Computed properties of YScIn2Al2N6 (P3m1)

YScIn2Al2N6 was built from ScGaAlN3 (P3m1; itself made from AlN by substitution) by replacing Ga by In, then making a 1 + 1 superlattice of Sc and Y (0001) planes.

VASP relaxed the cell in PBEsol, with PBE PAW potentials (N, Al, Sc_sv, Y_sv, In_d), a 520 eV cutoff, Gaussian smearing of 0.02 eV. That geometry also served for the hybrid PBEsol0 (VASP). A copy was also relaxed with the machine-learned potential SevenNet-0.

Computing times, on virtual CPUs of a shared server
Method | k-points | One run
PBEsol (VASP) | 9×9×2 | 2.4 min on 1 CPU
PBEsol0 (VASP) | 5×5×1 | 7.8 min on 4 CPUs
SevenNet-0 | n/a | under 1 s on 1 CPU
One run is the wall time to compute the 12-atom cell from scratch, at fixed geometry with those k-points, plus any analysis of its bands, orbitals and charges, which differs between methods.

The PBEsol0 k-mesh misses a band edge, which was reached by a step of 0.39 eV along the PBEsol bands. In PBEsol, the valence edge lies off the points of symmetry and was only roughly located, which at times puts the hole mass 10% or more off.

The crystal is trigonal (P3m1). Its primitive cell in extended XYZ format, in Å:
12
Lattice="3.1766 0 0 -1.5883 2.751 0 0 0 15.4043" pbc="T T T"
N 0 0 0.129
N 0 0 7.983
N 0 1.834 2.335
N 0 1.834 10.197
N 1.588 0.917 5.192
N 1.588 0.917 12.732
Al 1.588 0.917 1.211
Al 1.588 0.917 9.063
Y 0 0 3.768
Sc 0 0 11.47
In 0 1.834 6.545
In 0 1.834 14.097

Y has 6 N at 2.32 to 2.33 Å; Sc has 6 N at 2.23 Å; Al has 6 N at 2.13 to 2.16 Å.

Property | Method and value
Band gap (eV) | PBEsol gives 1.39, PBEsol0 gives 3.23
Formation energy (eV/atom) | PBEsol gives −0.934, SevenNet-0 gives −0.801
Volume per atom (Å³) | PBEsol gives 11.22, SevenNet-0 gives 11.62
Bulk modulus (GPa) | SevenNet-0 gives 182
Harmonic-mean electron mass (m_e) | PBEsol gives 0.511
Harmonic-mean hole mass (m_e) | PBEsol gives 0.69

In PBEsol the gap is indirect; the valence edge is mainly N p; the conduction edge is mainly Y d. mBJ in the program VASP has no result, as it failed a test of convergence.

At 0 K, SevenNet-0 finds no imaginary vibration in a supercell of 48 atoms.